Relaxed structures: Ti5Rh

In Ti5Rh, one Ti atom in 20 (next to 1 Rh and 12 Ti) was replaced by V, Mn or W. All runs used one cell of 24 atoms, in which the atoms and the lattice relaxed.

Ti5Rh (P4/mmm), relaxed in PBEsol:
{"group": "P4/mmm", "cell": {"a": 3.01, "c": 10.475}, "sites": [["Rh", "1d", 0.5, 0.5, 0.5], ["Ti", "1a", 0, 0, 0], ["Ti", "2g", 0, 0, 0.3495], ["Ti", "2h", 0.5, 0.5, 0.1801]]}

Ti5Rh (P4/mmm), relaxed in HSE06:
{"group": "P4/mmm", "cell": {"a": 2.993, "c": 10.917}, "sites": [["Rh", "1d", 0.5, 0.5, 0.5], ["Ti", "1a", 0, 0, 0], ["Ti", "2g", 0, 0, 0.3527], ["Ti", "2h", 0.5, 0.5, 0.1843]]}

V substituting for Ti (next to 1 Rh and 12 Ti) in Ti5Rh (P4/mmm), 1 in 20, relaxed in r2SCAN:
{"group": "I4mm", "cell": {"a": 6.111, "c": 20.735}, "sites": [["Rh", "2a", 0, 0, 0.499], ["Rh", "2a", 0, 0, 0.9996], ["Rh", "4b", 0, 0.5, 0.4988], ["Ti", "2a", 0, 0, 0.1565], ["Ti", "2a", 0, 0, 0.6617], ["Ti", "2a", 0, 0, 0.837], ["Ti", "4b", 0, 0.5, 0.1633], ["Ti", "4b", 0, 0.5, 0.3372], ["Ti", "8c", 0.2266, 0.2266, 0.253], ["Ti", "8c", 0.2482, 0.2482, 0.5749], ["Ti", "8c", 0.2499, 0.2499, 0.9228], ["V", "2a", 0, 0, 0.3449]]}

V substituting for Ti (next to 1 Rh and 12 Ti) in Ti5Rh (P4/mmm), 1 in 20, relaxed in PBEsol:
{"group": "I4mm", "cell": {"a": 6.073, "c": 20.374}, "sites": [["Rh", "2a", 0, 0, 0.499], ["Rh", "2a", 0, 0, 0.9996], ["Rh", "4b", 0, 0.5, 0.4989], ["Ti", "2a", 0, 0, 0.1566], ["Ti", "2a", 0, 0, 0.663], ["Ti", "2a", 0, 0, 0.836], ["Ti", "4b", 0, 0.5, 0.164], ["Ti", "4b", 0, 0.5, 0.3364], ["Ti", "8c", 0.2271, 0.2271, 0.2529], ["Ti", "8c", 0.2481, 0.2481, 0.5756], ["Ti", "8c", 0.25, 0.25, 0.422], ["V", "2a", 0, 0, 0.3448]]}

V substituting for Ti (next to 1 Rh and 12 Ti) in Ti5Rh (P4/mmm), 1 in 20, relaxed in HSE06:
{"group": "I4mm", "cell": {"a": 6.024, "c": 21.295}, "sites": [["Rh", "2a", 0, 0, 0.499], ["Rh", "2a", 0, 0, 0.9993], ["Rh", "4b", 0, 0.5, 0.4987], ["Ti", "2a", 0, 0, 0.1569], ["Ti", "2a", 0, 0, 0.6589], ["Ti", "2a", 0, 0, 0.8393], ["Ti", "4b", 0, 0.5, 0.1607], ["Ti", "4b", 0, 0.5, 0.3397], ["Ti", "8c", 0.2274, 0.2274, 0.2529], ["Ti", "8c", 0.249, 0.249, 0.5742], ["Ti", "8c", 0.2498, 0.2498, 0.4239], ["V", "2a", 0, 0, 0.3444]]}

Mn substituting for Ti (next to 1 Rh and 12 Ti) in Ti5Rh (P4/mmm), 1 in 20, relaxed in r2SCAN:
{"group": "I4mm", "cell": {"a": 6.223, "c": 19.654}, "sites": [["Mn", "2a", 0, 0, 0.3446], ["Rh", "2a", 0, 0, 0.4993], ["Rh", "2a", 0, 0, 0.9968], ["Rh", "4b", 0, 0.5, 0.497], ["Ti", "2a", 0, 0, 0.1578], ["Ti", "2a", 0, 0, 0.6677], ["Ti", "2a", 0, 0, 0.831], ["Ti", "4b", 0, 0.5, 0.168], ["Ti", "4b", 0, 0.5, 0.3324], ["Ti", "8c", 0.2204, 0.2204, 0.2579], ["Ti", "8c", 0.246, 0.246, 0.4182], ["Ti", "8c", 0.248, 0.248, 0.5759]]}

Mn substituting for Ti (next to 1 Rh and 12 Ti) in Ti5Rh (P4/mmm), 1 in 20, relaxed in PBEsol:
{"group": "I4mm", "cell": {"a": 6.179, "c": 19.358}, "sites": [["Mn", "2a", 0, 0, 0.3437], ["Rh", "2a", 0, 0, 0.4993], ["Rh", "2a", 0, 0, 0.9971], ["Rh", "4b", 0, 0.5, 0.4974], ["Ti", "2a", 0, 0, 0.1588], ["Ti", "2a", 0, 0, 0.6685], ["Ti", "2a", 0, 0, 0.8307], ["Ti", "4b", 0, 0.5, 0.1681], ["Ti", "4b", 0, 0.5, 0.3322], ["Ti", "8c", 0.222, 0.222, 0.2576], ["Ti", "8c", 0.2459, 0.2459, 0.4175], ["Ti", "8c", 0.2482, 0.2482, 0.5765]]}

Mn substituting for Ti (next to 1 Rh and 12 Ti) in Ti5Rh (P4/mmm), 1 in 20, relaxed in HSE06:
{"group": "I4mm", "cell": {"a": 6.186, "c": 19.8}, "sites": [["Mn", "2a", 0, 0, 0.3453], ["Rh", "2a", 0, 0, 0.4992], ["Rh", "2a", 0, 0, 0.996], ["Rh", "4b", 0, 0.5, 0.4963], ["Ti", "2a", 0, 0, 0.1579], ["Ti", "2a", 0, 0, 0.6663], ["Ti", "2a", 0, 0, 0.8303], ["Ti", "4b", 0, 0.5, 0.168], ["Ti", "4b", 0, 0.5, 0.3324], ["Ti", "8c", 0.2188, 0.2188, 0.2586], ["Ti", "8c", 0.2457, 0.2457, 0.4183], ["Ti", "8c", 0.2479, 0.2479, 0.576]]}

W substituting for Ti (next to 1 Rh and 12 Ti) in Ti5Rh (P4/mmm), 1 in 20, relaxed in r2SCAN:
{"group": "I4mm", "cell": {"a": 6.107, "c": 20.838}, "sites": [["Rh", "2a", 0, 0, 0.4994], ["Rh", "2a", 0, 0, 0.9996], ["Rh", "4b", 0, 0.5, 0.4988], ["Ti", "2a", 0, 0, 0.1602], ["Ti", "2a", 0, 0, 0.6605], ["Ti", "2a", 0, 0, 0.8388], ["Ti", "4b", 0, 0.5, 0.1605], ["Ti", "4b", 0, 0.5, 0.3395], ["Ti", "8c", 0.2424, 0.2424, 0.2531], ["Ti", "8c", 0.2495, 0.2495, 0.4232], ["Ti", "8c", 0.2499, 0.2499, 0.5746], ["W", "2a", 0, 0, 0.3404]]}

W substituting for Ti (next to 1 Rh and 12 Ti) in Ti5Rh (P4/mmm), 1 in 20, relaxed in PBEsol:
{"group": "I4mm", "cell": {"a": 6.098, "c": 20.247}, "sites": [["Rh", "2a", 0, 0, 0.4995], ["Rh", "2a", 0, 0, 0.9997], ["Rh", "4b", 0, 0.5, 0.4989], ["Ti", "2a", 0, 0, 0.1615], ["Ti", "2a", 0, 0, 0.6625], ["Ti", "2a", 0, 0, 0.837], ["Ti", "4b", 0, 0.5, 0.1621], ["Ti", "4b", 0, 0.5, 0.338], ["Ti", "8c", 0.2412, 0.2412, 0.2531], ["Ti", "8c", 0.2495, 0.2495, 0.4219], ["Ti", "8c", 0.2496, 0.2496, 0.5757], ["W", "2a", 0, 0, 0.3392]]}

W substituting for Ti (next to 1 Rh and 12 Ti) in Ti5Rh (P4/mmm), 1 in 20, relaxed in HSE06:
{"group": "I4mm", "cell": {"a": 6.034, "c": 21.327}, "sites": [["Rh", "2a", 0, 0, 0.4992], ["Rh", "2a", 0, 0, 0.9995], ["Rh", "4b", 0, 0.5, 0.4985], ["Ti", "2a", 0, 0, 0.158], ["Ti", "2a", 0, 0, 0.6568], ["Ti", "2a", 0, 0, 0.8394], ["Ti", "4b", 0, 0.5, 0.1596], ["Ti", "4b", 0, 0.5, 0.3404], ["Ti", "8c", 0.2347, 0.2347, 0.2538], ["Ti", "8c", 0.2489, 0.2489, 0.924], ["Ti", "8c", 0.2497, 0.2497, 0.5739], ["W", "2a", 0, 0, 0.3433]]}
